Relaxed structures: AuSnBi

One point defect at a time was put into AuSnBi: Au-on-Sn antisite; Bi-on-Sn antisite; Bi-on-Au antisite. The perfect cell has 24 atoms. Its lattice was held, and the atoms relaxed.

A neutral Au-on-Sn antisite in AuSnBi (F-43m), 24-atom cell, relaxed in r2SCAN:
{"group": "F-43m", "cell": {"a": 13.766}, "sites": [["Au", "4d", 0.25, 0.25, 0.75], ["Au", "16e", 0.122, 0.122, 0.622], ["Au", "16e", 0.126, 0.126, 0.126], ["Bi", "4a", 0, 0, 0], ["Bi", "4b", 0, 0, 0.5], ["Bi", "24g", 0.0088, 0.25, 0.75], ["Sn", "4c", 0.25, 0.25, 0.25], ["Sn", "24f", 0, 0, 0.2487]]}

A neutral Au-on-Sn antisite in AuSnBi (F-43m), 24-atom cell, relaxed in PBEsol:
{"group": "F-43m", "cell": {"a": 13.653}, "sites": [["Au", "4d", 0.25, 0.25, 0.75], ["Au", "16e", 0.1225, 0.1225, 0.6225], ["Au", "16e", 0.1259, 0.1259, 0.1259], ["Bi", "4a", 0, 0, 0], ["Bi", "4b", 0, 0, 0.5], ["Bi", "24g", 0.0086, 0.25, 0.75], ["Sn", "4c", 0.25, 0.25, 0.25], ["Sn", "24f", 0, 0, 0.2488]]}

A neutral Bi-on-Sn antisite in AuSnBi (F-43m), 24-atom cell, relaxed in r2SCAN:
{"group": "F-43m", "cell": {"a": 13.766}, "sites": [["Au", "16e", 0.1222, 0.1222, 0.6222], ["Au", "16e", 0.1247, 0.1247, 0.1247], ["Bi", "4a", 0, 0, 0], ["Bi", "4b", 0, 0, 0.5], ["Bi", "4d", 0.25, 0.25, 0.75], ["Bi", "24g", 0.0006, 0.25, 0.25], ["Sn", "4c", 0.25, 0.25, 0.25], ["Sn", "24f", 0, 0, 0.2492]]}

A neutral Bi-on-Sn antisite in AuSnBi (F-43m), 24-atom cell, relaxed in PBEsol:
{"group": "F-43m", "cell": {"a": 13.653}, "sites": [["Au", "16e", 0.1226, 0.1226, 0.6227], ["Au", "16e", 0.1247, 0.1247, 0.1247], ["Bi", "4a", 0, 0, 0], ["Bi", "4b", 0, 0, 0.5], ["Bi", "4d", 0.25, 0.25, 0.75], ["Bi", "24g", 0.0007, 0.25, 0.25], ["Sn", "4c", 0.25, 0.25, 0.25], ["Sn", "24f", 0, 0, 0.2493]]}

A neutral Bi-on-Au antisite in AuSnBi (F-43m), 24-atom cell, relaxed in r2SCAN:
{"group": "F-43m", "cell": {"a": 13.766}, "sites": [["Au", "4b", 0, 0, 0.5], ["Au", "24g", 0.0014, 0.25, 0.25], ["Bi", "4a", 0, 0, 0], ["Bi", "16e", 0.1245, 0.1245, 0.3755], ["Bi", "16e", 0.1322, 0.1322, 0.8678], ["Sn", "16e", 0.1249, 0.1249, 0.6249], ["Sn", "16e", 0.1327, 0.1327, 0.1327]]}

A neutral Bi-on-Au antisite in AuSnBi (F-43m), 24-atom cell, relaxed in PBEsol:
{"group": "F-43m", "cell": {"a": 13.653}, "sites": [["Au", "4b", 0, 0, 0.5], ["Au", "24g", 0.0011, 0.25, 0.25], ["Bi", "4a", 0, 0, 0], ["Bi", "16e", 0.1244, 0.1244, 0.3756], ["Bi", "16e", 0.1319, 0.1319, 0.8681], ["Sn", "16e", 0.1246, 0.1246, 0.6246], ["Sn", "16e", 0.1324, 0.1324, 0.1324]]}

A neutral Bi-on-Au antisite in AuSnBi (F-43m), 24-atom cell, relaxed in r2SCAN+SOC:
{"group": "F-43m", "cell": {"a": 13.787}, "sites": [["Au", "4b", 0, 0, 0.5], ["Au", "24g", 0.0022, 0.25, 0.25], ["Bi", "4a", 0, 0, 0], ["Bi", "16e", 0.1241, 0.1241, 0.3759], ["Bi", "16e", 0.133, 0.133, 0.867], ["Sn", "16e", 0.1248, 0.1248, 0.6248], ["Sn", "16e", 0.1327, 0.1327, 0.1327]]}
